Computed properties of In4B4As3Bi5 (Pmm2)

In4B4As3Bi5 was modelled from In4Ga4As3Sb5 (Pmm2; itself made from InGaSb2 by substitution) by replacing Ga by B, then replacing Sb by Bi.

Structure relaxed by PBEsol in the program VASP. Relaxed separately: the machine-learned potential PET-MAD-S 1.6 and r2SCAN (VASP).

Computing times, on virtual CPUs of a shared server
Method | k-points | One run
PBEsol (VASP) | 8×8×2 | 4.3 min on 16 CPUs
r2SCAN (VASP) | 8×8×2 | 19 min on 16 CPUs
PET-MAD-S 1.6 | n/a | under 1 s on 1 CPU
One run is the wall time to compute the 16-atom cell from scratch, at fixed geometry with those k-points, plus any analysis of its bands, orbitals and charges, which differs between methods.

The cell's proportions changed by 32% as it relaxed. A machine-learned potential finds that this structure, once disturbed, distorts and gains at least 16 meV per atom. The density of states is a broadened average over interpolated bands, and can be 20% or more from the value at the Fermi level itself.

The crystal is orthorhombic (Pmm2). Its primitive cell in extended XYZ format, in Å:
16
Lattice="0 0 -3.8832 3.5689 0 0 0 -28.8872 0" pbc="T T T"
B 0 -28.811 0
B 0 -6.619 0
B 0 -15.186 0
B 0 -21.822 0
As 1.784 -1.013 0
As 0 -20.767 -1.942
As 1.784 -22.947 0
In 1.784 -2.794 -1.942
In 1.784 -10.868 -1.942
In 1.784 -18.825 -1.942
In 1.784 -24.746 -1.942
Bi 0 -5.264 -1.942
Bi 1.784 -8.094 0
Bi 0 -13.796 -1.942
Bi 1.784 -16.623 0
Bi 0 -27.367 -1.942

Property | PBEsol | PET-MAD-S 1.6 | r2SCAN
Formation energy (eV/atom) | 0.460 | 0.396 | n/a
Volume per atom (Å³) | 25.02 | 25.75 | 25.95
Density of states within 0.4 eV of E_F (states/eV per atom) | 0.38 | n/a | 0.25

It has no band gap in PBEsol.

At 0 K, PET-MAD-S 1.6 finds a vibration that is very soft or unstable. In PBEsol it is unstable against its elements.